Relaxed structures: Mg3Y3IrZn2

One point defect at a time was put into Mg3Y3IrZn2: Zn vacancy; Zn-on-Y antisite; C interstitial. The perfect cell has 27 atoms. Its lattice was held, and the atoms relaxed.

Mg3Y3IrZn2 (P31m), relaxed in r2SCAN:
{"group": "P31m", "cell": {"a": 7.247, "c": 4.388}, "sites": [["Ir", "1a", 0, 0, 0.0004], ["Mg", "3c", 0, 0.2354, 0.5002], ["Y", "3c", 0, 0.5995, 0], ["Zn", "2b", "1/3", "2/3", 0.4996]]}

Mg3Y3IrZn2 (P31m), relaxed in PBEsol:
{"group": "P31m", "cell": {"a": 7.125, "c": 4.406}, "sites": [["Ir", "1a", 0, 0, 0.9998], ["Mg", "3c", 0, 0.2371, 0.5], ["Y", "3c", 0, 0.5975, 0.0002], ["Zn", "2b", "1/3", "2/3", 0.4998]]}

A neutral Zn vacancy in Mg3Y3IrZn2 (P31m), 27-atom cell, relaxed in r2SCAN:
{"group": "R3", "cell": {"a": 12.553, "c": 13.165}, "sites": [["Ir", "9b", 0.0009, 0.3336, 0.3332], ["Mg", "9b", 0.1535, 0.4055, 0.1668], ["Mg", "9b", 0.1575, 0.4134, 0.4988], ["Mg", "9b", 0.1596, 0.412, 0.8345], ["Y", "9b", 0.0648, 0.8675, 0.9997], ["Y", "9b", 0.0657, 0.865, 0.6642], ["Y", "9b", 0.0661, 0.8659, 0.3363], ["Zn", "3a", 0, 0, 0.1733], ["Zn", "3a", 0, 0, 0.8261], ["Zn", "9b", 0.0003, 0.6669, 0.1668]]}

A neutral Zn vacancy in Mg3Y3IrZn2 (P31m), 27-atom cell, relaxed in PBEsol:
{"group": "R3", "cell": {"a": 12.341, "c": 13.217}, "sites": [["Ir", "9b", 0.0018, 0.3339, 0.3331], ["Mg", "9b", 0.157, 0.4103, 0.1664], ["Mg", "9b", 0.1586, 0.4135, 0.4995], ["Mg", "9b", 0.1595, 0.4125, 0.834], ["Y", "9b", 0.0646, 0.8639, 0.6654], ["Y", "9b", 0.0647, 0.8667, 0.0002], ["Y", "9b", 0.0654, 0.8642, 0.3348], ["Zn", "3a", 0, 0, 0.1719], ["Zn", "3a", 0, 0, 0.8279], ["Zn", "9b", 0.0005, 0.6669, 0.1666]]}

A neutral Zn-on-Y antisite in Mg3Y3IrZn2 (P31m), 27-atom cell, relaxed in r2SCAN:
27
Lattice="3.6237 -6.2764 -4.3883 -7.2474 0 -4.3883 3.6237 6.2764 -4.3883" pbc="T T T"
Mg -0.86 1.49 -11.009
Mg -0.858 -1.484 -10.933
Mg 1.715 0.001 -10.933
Y -2.169 -3.802 -8.763
Y 1.469 -2.544 -8.796
Y -2.883 0.012 -8.782
Y 4.377 -0.022 -8.763
Y 1.431 2.503 -8.782
Ir -3.573 6.189 -8.785
Ir 0.002 -0.003 -8.746
Y -2.162 3.744 -8.749
Zn -3.625 -2.1 -6.59
Mg -0.818 -1.502 -6.558
Mg 1.709 -0.042 -6.558
Mg -0.855 1.481 -6.576
Zn -3.655 2.075 -6.604
Zn 3.632 2.089 -6.59
Zn 0.031 4.203 -6.604
Zn 0.041 -4.155 -6.518
Zn 3.578 -2.113 -6.518
Zn 1.307 -2.264 -4.48
Y -2.905 0.037 -4.385
Ir -0.027 0.047 -4.409
Y 1.42 2.535 -4.385
Mg -0.812 -1.514 -2.264
Mg 1.717 -0.054 -2.264
Mg -0.849 1.47 -2.16

A neutral Zn-on-Y antisite in Mg3Y3IrZn2 (P31m), 27-atom cell, relaxed in PBEsol:
27
Lattice="3.5625 -6.1705 -4.4058 -7.1251 0 -4.4058 3.5625 6.1705 -4.4058" pbc="T T T"
Mg -0.854 1.479 -11.061
Mg -0.849 -1.465 -10.98
Mg 1.693 0.003 -10.98
Y -2.137 -3.721 -8.805
Y 1.446 -2.504 -8.827
Y -2.846 0.009 -8.815
Ir -0.001 0.003 -8.783
Y 4.291 -0.01 -8.805
Y 1.415 2.469 -8.815
Y -2.12 3.671 -8.785
Ir -3.514 6.086 -8.826
Zn 0.029 -4.094 -6.56
Zn -3.557 -2.064 -6.614
Zn 3.531 -2.072 -6.56
Mg -0.811 -1.484 -6.582
Mg 1.691 -0.04 -6.582
Mg -0.848 1.468 -6.598
Zn -3.591 2.041 -6.623
Zn 3.566 2.049 -6.614
Zn 0.028 4.131 -6.623
Zn 1.315 -2.279 -4.474
Y -2.867 0.033 -4.399
Ir -0.027 0.046 -4.424
Y 1.405 2.5 -4.399
Mg -0.804 -1.496 -2.27
Mg 1.698 -0.052 -2.27
Mg -0.844 1.462 -2.17

A neutral C interstitial in Mg3Y3IrZn2 (P31m), 27-atom cell, relaxed in r2SCAN:
{"group": "R3", "cell": {"a": 12.553, "c": 13.165}, "sites": [["C", "3a", 0, 0, 0.3394], ["Ir", "9b", 0.0106, 0.3365, 0.6729], ["Mg", "9b", 0.1534, 0.4088, 0.1695], ["Mg", "9b", 0.1567, 0.4083, 0.8435], ["Mg", "9b", 0.1595, 0.4152, 0.5052], ["Y", "9b", 0.0628, 0.8698, 0.0096], ["Y", "9b", 0.0653, 0.8694, 0.6679], ["Y", "9b", 0.0695, 0.8619, 0.3399], ["Zn", "3a", 0, 0, 0.1824], ["Zn", "3a", 0, 0, 0.4969], ["Zn", "3a", 0, 0, 0.8377], ["Zn", "9b", 0.0001, 0.6651, 0.506]]}

A neutral C interstitial in Mg3Y3IrZn2 (P31m), 27-atom cell, relaxed in PBEsol:
{"group": "R3", "cell": {"a": 12.341, "c": 13.217}, "sites": [["C", "3a", 0, 0, 0.3395], ["Ir", "9b", 0.0113, 0.3367, 0.6729], ["Mg", "9b", 0.1551, 0.4105, 0.1687], ["Mg", "9b", 0.158, 0.4096, 0.8442], ["Mg", "9b", 0.1603, 0.4161, 0.5052], ["Y", "9b", 0.0619, 0.8692, 0.0101], ["Y", "9b", 0.0645, 0.8688, 0.6678], ["Y", "9b", 0.0699, 0.8604, 0.3396], ["Zn", "3a", 0, 0, 0.1828], ["Zn", "3a", 0, 0, 0.4964], ["Zn", "3a", 0, 0, 0.8381], ["Zn", "9b", 0.0007, 0.6656, 0.5059]]}
